Computed properties of ZnAsInS4 (Imma)

This crystal was built from ZnBiInS4 (Imma) by replacing Bi by As.

We optimised the atoms and lattice with plane-wave r2SCAN in our DFT code, keeping the symmetry. We then ran the hybrid HSE06 (VASP) on the result. For comparison we relaxed it with PBEsol (our DFT code).

Computing times, on virtual CPUs of a shared Intel Xeon server
Method | k-points | One run
r2SCAN (our DFT code) | 5×5×5 | 2.3 min on 1 CPU
PBEsol (our DFT code) | 5×5×5 | 92 s on 1 CPU
DD-r2SCANH (our DFT code) | 3×3×3 | 1.7 min on 2 CPUs
HSE06 (VASP) | 3×3×3 | not given
One run is the wall time to compute the 14-atom cell from scratch, at fixed geometry with those k-points, plus any analysis of its bands, orbitals and charges, which differs between methods. One run of DD-r2SCANH (our DFT code) leaves out the run for its permittivity.

The formation energy's elemental references include the S8 molecule.

The crystal is orthorhombic (Imma). Its primitive cell in POSCAR format:
ZnAsInS4
1.0
-3.6981 3.7628 5.2873
3.6981 -3.7628 5.2873
3.6981 3.7628 -5.2873
S Zn In As
8 2 2 2
Direct
0.242 0.7516 0.4904
0.758 0.2484 0.5096
0.7611 0.7516 0.0096
0.2389 0.2484 0.9904
0.7561 0.2494 0.9933
0.2439 0.7506 0.0067
0.7561 0.7629 0.5067
0.2439 0.2371 0.4933
0.3753 0.6253 0.75
0.6247 0.3747 0.25
0.5 0 0.5
0 0 0
0 0.5 0
0 0 0.5

Zn has 4 S at 2.35 to 2.37 Å; In has 6 S at 2.60 to 2.63 Å; As has 6 S at 2.58 to 2.59 Å.

Property | Method and value
Band gap (eV) | r2SCAN gives 1.27, HSE06 gives 1.72, PBEsol gives 0.92
Formation energy (eV/atom) | r2SCAN gives −0.550, PBEsol gives −0.464
Volume per atom (Å³) | r2SCAN gives 21.02, PBEsol gives 20.59
Mean static permittivity | PBEsol gives 23.5
Bulk modulus (GPa) | PBEsol gives 77
Harmonic-mean electron mass (m_e) | PBEsol gives 0.259

In r2SCAN the gap is indirect; the valence edge is mainly S p.

At 0 K, PBEsol finds it unstable, with imaginary vibration at the zone centre (down to 33i cm⁻¹).